Relaxed structures: WS2

In WS2, one S atom in 16 was replaced by P, Cl or Te. All runs used one cell of 24 atoms, in which the atoms and the lattice relaxed.

P substituting for S in WS2 (P63/mmc), 1 in 16, relaxed in PBE+D3(BJ) (VASP):
{"group": "P3m1", "cell": {"a": 6.329, "c": 11.948}, "sites": [["P", "1a", 0, 0, 0.6149], ["S", "1a", 0, 0, 0.8794], ["S", "1c", "2/3", "1/3", 0.121], ["S", "1c", "2/3", "1/3", 0.3832], ["S", "3d", 0.0007, 0.5004, 0.6176], ["S", "3d", 0.1657, 0.3314, 0.3834], ["S", "3d", 0.167, 0.3339, 0.1205], ["S", "3d", 0.5013, 0.0025, 0.879], ["W", "1a", 0, 0, 0.2515], ["W", "1c", "2/3", "1/3", 0.7476], ["W", "3d", 0.0003, 0.5001, 0.2524], ["W", "3d", 0.1662, 0.3323, 0.7479]]}

Cl substituting for S in WS2 (P63/mmc), 1 in 16, relaxed in PBE+D3(BJ) (VASP):
{"group": "P3m1", "cell": {"a": 6.296, "c": 12.152}, "sites": [["Cl", "1a", 0, 0, 0.6094], ["S", "1a", 0, 0, 0.8799], ["S", "1c", "2/3", "1/3", 0.1196], ["S", "1c", "2/3", "1/3", 0.3799], ["S", "3d", 0.003, 0.5015, 0.8815], ["S", "3d", 0.1665, 0.3331, 0.1199], ["S", "3d", 0.1668, 0.3336, 0.3796], ["S", "3d", 0.5006, 0.0012, 0.6209], ["W", "1a", 0, 0, 0.2499], ["W", "1c", "2/3", "1/3", 0.7515], ["W", "3d", 0.1677, 0.3353, 0.7516], ["W", "3d", 0.5002, 0.0003, 0.2497]]}

Te substituting for S in WS2 (P63/mmc), 1 in 16, relaxed in PBE+D3(BJ) (VASP):
{"group": "P3m1", "cell": {"a": 6.341, "c": 12.359}, "sites": [["S", "1a", 0, 0, 0.8807], ["S", "1c", "2/3", "1/3", 0.1187], ["S", "1c", "2/3", "1/3", 0.3735], ["S", "3d", 0.0002, 0.5001, 0.6297], ["S", "3d", 0.1664, 0.3328, 0.119], ["S", "3d", 0.1677, 0.3354, 0.3726], ["S", "3d", 0.5008, 0.0017, 0.8844], ["Te", "1a", 0, 0, 0.5982], ["W", "1a", 0, 0, 0.2464], ["W", "1c", "2/3", "1/3", 0.7565], ["W", "3d", 0.1689, 0.3378, 0.7572], ["W", "3d", 0.5003, 0.0005, 0.2457]]}
